Relaxed structures: Nb2Ru3In

One point defect at a time was put into Nb2Ru3In: In vacancy; Nb-on-In antisite; Ru-on-In antisite. The perfect cell has 24 atoms. Its lattice was held, and the atoms relaxed.

Nb2Ru3In (P4/mmm), relaxed in PBEsol:
{"group": "P4/mmm", "cell": {"a": 3.169, "c": 9.403}, "sites": [["In", "1b", 0, 0, 0.5], ["Nb", "2g", 0, 0, 0.165], ["Ru", "1c", 0.5, 0.5, 0], ["Ru", "2h", 0.5, 0.5, 0.3191]]}

A neutral In vacancy in Nb2Ru3In (P4/mmm), 24-atom cell, relaxed in r2SCAN:
{"group": "I4/mmm", "cell": {"a": 6.37, "c": 18.95}, "sites": [["In", "2b", 0, 0, 0.5], ["In", "4c", 0, 0.5, 0], ["Nb", "4e", 0, 0, 0.1626], ["Nb", "4e", 0, 0, 0.3354], ["Nb", "8g", 0, 0.5, 0.1648], ["Ru", "8f", 0.25, 0.25, 0.25], ["Ru", "16m", 0.2495, 0.2495, 0.4087]]}

A neutral In vacancy in Nb2Ru3In (P4/mmm), 24-atom cell, relaxed in PBEsol:
{"group": "I4/mmm", "cell": {"a": 6.338, "c": 18.806}, "sites": [["In", "2b", 0, 0, 0.5], ["In", "4c", 0, 0.5, 0], ["Nb", "4e", 0, 0, 0.163], ["Nb", "4e", 0, 0, 0.3352], ["Nb", "8g", 0, 0.5, 0.1652], ["Ru", "8f", 0.25, 0.25, 0.25], ["Ru", "16m", 0.2499, 0.2499, 0.0908]]}

A neutral Nb-on-In antisite in Nb2Ru3In (P4/mmm), 24-atom cell, relaxed in r2SCAN:
{"group": "I4/mmm", "cell": {"a": 6.37, "c": 18.95}, "sites": [["In", "2b", 0, 0, 0.5], ["In", "4c", 0, 0.5, 0], ["Nb", "2a", 0, 0, 0], ["Nb", "4e", 0, 0, 0.1695], ["Nb", "4e", 0, 0, 0.3327], ["Nb", "8g", 0, 0.5, 0.1675], ["Ru", "8f", 0.25, 0.25, 0.25], ["Ru", "16m", 0.245, 0.245, 0.0881]]}

A neutral Nb-on-In antisite in Nb2Ru3In (P4/mmm), 24-atom cell, relaxed in PBEsol:
{"group": "I4/mmm", "cell": {"a": 6.338, "c": 18.806}, "sites": [["In", "2b", 0, 0, 0.5], ["In", "4c", 0, 0.5, 0], ["Nb", "2a", 0, 0, 0], ["Nb", "4e", 0, 0, 0.1695], ["Nb", "4e", 0, 0, 0.3328], ["Nb", "8g", 0, 0.5, 0.1678], ["Ru", "8f", 0.25, 0.25, 0.25], ["Ru", "16m", 0.2451, 0.2451, 0.0883]]}

A neutral Ru-on-In antisite in Nb2Ru3In (P4/mmm), 24-atom cell, relaxed in r2SCAN:
{"group": "I4/mmm", "cell": {"a": 6.37, "c": 18.95}, "sites": [["In", "2b", 0, 0, 0.5], ["In", "4c", 0, 0.5, 0], ["Nb", "4e", 0, 0, 0.1556], ["Nb", "4e", 0, 0, 0.3311], ["Nb", "8g", 0, 0.5, 0.1652], ["Ru", "2a", 0, 0, 0], ["Ru", "8f", 0.25, 0.25, 0.25], ["Ru", "16m", 0.2468, 0.2468, 0.4083]]}

A neutral Ru-on-In antisite in Nb2Ru3In (P4/mmm), 24-atom cell, relaxed in PBEsol:
{"group": "I4/mmm", "cell": {"a": 6.338, "c": 18.806}, "sites": [["In", "2b", 0, 0, 0.5], ["In", "4c", 0, 0.5, 0], ["Nb", "4e", 0, 0, 0.1561], ["Nb", "4e", 0, 0, 0.3304], ["Nb", "8g", 0, 0.5, 0.1655], ["Ru", "2a", 0, 0, 0], ["Ru", "8f", 0.25, 0.25, 0.25], ["Ru", "16m", 0.2467, 0.2467, 0.4091]]}
